Relaxed structures: Cr4BiSe8

One point defect at a time was put into Cr4BiSe8: Cr vacancy (site 1 of 2); Se vacancy (site 1 of 2); B interstitial. The perfect cell has 26 atoms. Its lattice was held, and the atoms relaxed.

Cr4BiSe8 (R-3m), spin-polarized, relaxed in r2SCAN:
{"group": "R-3m", "cell": {"a": 7.281, "c": 20.386}, "sites": [["Bi", "3a", 0, 0, 0], ["Cr", "3b", 0, 0, 0.5], ["Cr", "9d", 0, 0.5, 0.5], ["Se", "6c", 0, 0, 0.2369], ["Se", "18h", 0.0005, 0.5002, 0.2363]]}

A neutral Cr vacancy (site 1 of 2) in Cr4BiSe8 (R-3m), 26-atom cell, spin-polarized, relaxed in r2SCAN:
{"group": "R3m", "cell": {"a": 7.281, "c": 40.772}, "sites": [["Bi", "3a", 0, 0, 0.5073], ["Bi", "3a", 0, 0, 0.992], ["Cr", "3a", 0, 0, 0.7499], ["Cr", "9b", 0.0019, 0.501, 0.2498], ["Cr", "9b", 0.0035, 0.5017, 0.7499], ["Se", "3a", 0, 0, 0.1188], ["Se", "3a", 0, 0, 0.3825], ["Se", "3a", 0, 0, 0.6185], ["Se", "3a", 0, 0, 0.8822], ["Se", "9b", 0.0004, 0.5002, 0.1174], ["Se", "9b", 0.0061, 0.5031, 0.8819], ["Se", "9b", 0.167, 0.334, 0.7154], ["Se", "9b", 0.1701, 0.3401, 0.951]]}

A neutral Cr vacancy (site 1 of 2) in Cr4BiSe8 (R-3m), 26-atom cell, spin-polarized, relaxed in PBEsol:
{"group": "R3m", "cell": {"a": 7.148, "c": 40.954}, "sites": [["Bi", "3a", 0, 0, 0.0096], ["Bi", "3a", 0, 0, 0.4949], ["Cr", "3a", 0, 0, 0.2511], ["Cr", "9b", 0.1746, 0.3491, 0.5838], ["Cr", "9b", 0.1754, 0.3509, 0.0839], ["Se", "3a", 0, 0, 0.1135], ["Se", "3a", 0, 0, 0.3802], ["Se", "3a", 0, 0, 0.6147], ["Se", "3a", 0, 0, 0.8803], ["Se", "9b", 0.0002, 0.5001, 0.6189], ["Se", "9b", 0.0003, 0.5002, 0.8841], ["Se", "9b", 0.0123, 0.5062, 0.3843], ["Se", "9b", 0.1705, 0.3409, 0.4519]]}

A neutral Se vacancy (site 1 of 2) in Cr4BiSe8 (R-3m), 26-atom cell, spin-polarized, relaxed in r2SCAN:
{"group": "R3m", "cell": {"a": 7.281, "c": 40.772}, "sites": [["Bi", "3a", 0, 0, 0.5025], ["Bi", "3a", 0, 0, 0.9983], ["Cr", "3a", 0, 0, 0.2505], ["Cr", "3a", 0, 0, 0.7504], ["Cr", "9b", 0.0008, 0.5004, 0.2506], ["Cr", "9b", 0.1806, 0.3611, 0.0805], ["Se", "3a", 0, 0, 0.3776], ["Se", "3a", 0, 0, 0.619], ["Se", "3a", 0, 0, 0.8825], ["Se", "9b", 0.0007, 0.5003, 0.8823], ["Se", "9b", 0.0033, 0.5017, 0.1179], ["Se", "9b", 0.1673, 0.3347, 0.9521], ["Se", "9b", 0.1693, 0.3387, 0.7171]]}

A neutral Se vacancy (site 1 of 2) in Cr4BiSe8 (R-3m), 26-atom cell, spin-polarized, relaxed in PBEsol:
{"group": "R3m", "cell": {"a": 7.148, "c": 40.954}, "sites": [["Bi", "3a", 0, 0, 0.0008], ["Bi", "3a", 0, 0, 0.4983], ["Cr", "3a", 0, 0, 0.2499], ["Cr", "3a", 0, 0, 0.7496], ["Cr", "9b", 0, 0.5, 0.7491], ["Cr", "9b", 0.0335, 0.5167, 0.2534], ["Se", "3a", 0, 0, 0.1168], ["Se", "3a", 0, 0, 0.3813], ["Se", "3a", 0, 0, 0.6236], ["Se", "9b", 0.0002, 0.5001, 0.1168], ["Se", "9b", 0.0022, 0.5011, 0.3815], ["Se", "9b", 0.0062, 0.5031, 0.6158], ["Se", "9b", 0.1683, 0.3367, 0.2159]]}

A neutral B interstitial in Cr4BiSe8 (R-3m), 26-atom cell, spin-polarized, relaxed in r2SCAN:
27
Lattice="-3.6407 6.3059 0 3.6407 6.3059 0 -3.6407 2.102 -13.5906" pbc="T T T"
Bi -0.023 8.393 -13.409
Se -3.701 4.179 -11.557
Se -5.513 7.318 -11.554
Se -1.889 7.318 -11.57
Se -3.702 10.475 -11.564
Cr -3.731 6.252 -10.166
Cr -1.882 3.119 -10.142
Cr -0.061 6.27 -10.143
Cr -1.88 9.425 -10.144
Se -1.91 5.247 -8.731
Se -3.693 8.334 -8.733
Se -0.059 8.374 -8.716
Se -1.893 11.52 -8.698
Bi -0.191 4.092 -6.952
Se -1.929 3.09 -4.759
Se 0.085 6.232 -4.759
Se -3.541 6.364 -4.757
Se -1.841 9.569 -4.758
B 0.458 4.468 -3.78
Cr -0.008 2.103 -3.341
Cr -1.823 5.248 -3.341
Cr -0.019 8.396 -3.201
Cr -1.512 11.739 -3.208
Se 0.073 4.246 -1.865
Se -1.85 7.34 -1.902
Se 1.878 7.452 -1.859
Se 0.111 10.512 -1.86
